Relaxed structures: TiTaSi4

In TiTaSi4, one Si atom in 24 (14-fold site) was replaced by Al or As. All runs used one cell of 36 atoms, in which the atoms and the lattice relaxed.

Al substituting for Si (14-fold site) in TiTaSi4 (F222), 1 in 24, relaxed in PBEsol (VASP):
36
Lattice="0 8.2427 0 7.1945 0 4.2967 7.1896 0 -4.2884" pbc="T T T"
Ta 8.366 6.168 -2.194
Si 8.395 0.69 -2.124
Ta 5.992 2.055 -2.143
Ta 10.787 2.07 -2.137
Si 3.602 3.39 -2.137
Si 8.382 3.39 -2.148
Si 5.992 4.845 -2.143
Si 10.773 4.858 -2.124
Ta 3.618 6.168 -2.092
Si 5.992 7.514 -2.143
Ti 2.397 0.002 0.001
Ti 7.162 0.02 0.012
Ti 12.017 0.02 -0.001
Si 0.005 1.289 0.003
Si 4.79 1.289 0
Si 9.589 1.302 0.005
Si 2.397 2.829 0.001
Si 7.185 2.841 0.002
Si 11.993 2.841 0.009
Ti 4.795 4.129 0.009
Ti 9.589 4.068 0.005
Si 2.397 5.414 0.001
Si 7.222 5.434 -0.004
Si 11.956 5.434 0.015
Al 9.589 6.905 0.005
Si 4.8 6.962 0.02
Si 5.995 0.73 2.15
Si 10.784 0.69 2.135
Ta 8.391 2.07 2.148
Si 5.995 3.405 2.15
Si 8.406 4.858 2.135
Ta 5.995 6.175 2.15
Si 3.595 7.529 2.142
Si 8.395 7.529 2.157
Ti 7.194 4.129 4.291
Si 7.189 6.962 4.279

As substituting for Si (14-fold site) in TiTaSi4 (F222), 1 in 24, relaxed in PBEsol (VASP):
36
Lattice="0 8.2715 0 7.1603 0 4.2887 7.1652 0 -4.297" pbc="T T T"
Si 7.163 1.279 -4.295
Ti 7.167 4.131 -4.295
Si 7.152 6.981 -4.276
Si 8.355 0.752 -2.16
Si 3.585 0.752 -2.14
Ta 5.97 2.067 -2.15
Si 8.361 3.4 -2.149
Si 5.97 4.864 -2.15
Ta 8.359 6.199 -2.141
Si 5.97 7.542 -2.15
Ti 2.388 0.003 -0.001
Ti 7.172 0 -0.006
Ti 11.928 0 -0.005
Si 4.777 1.279 -0.005
Si 9.55 1.346 -0.006
Si 7.161 2.848 -0.003
Si 11.939 2.848 -0.008
Si 2.388 2.855 -0.001
Ti 4.773 4.131 -0.005
Ti 9.55 4.156 -0.006
Si 2.388 5.412 -0.001
Si 7.124 5.377 -0.007
Si 11.977 5.377 -0.004
Si 4.788 6.981 -0.023
As 9.55 7.022 -0.006
Si 5.968 0.741 2.143
Ta 3.582 2.06 2.142
Ta 8.353 2.06 2.144
Si 5.968 3.396 2.143
Si 10.74 3.4 2.137
Si 3.586 4.865 2.138
Si 8.35 4.865 2.148
Ta 5.968 6.206 2.143
Ta 10.742 6.199 2.13
Si 3.623 7.543 2.086
Si 8.312 7.543 2.2
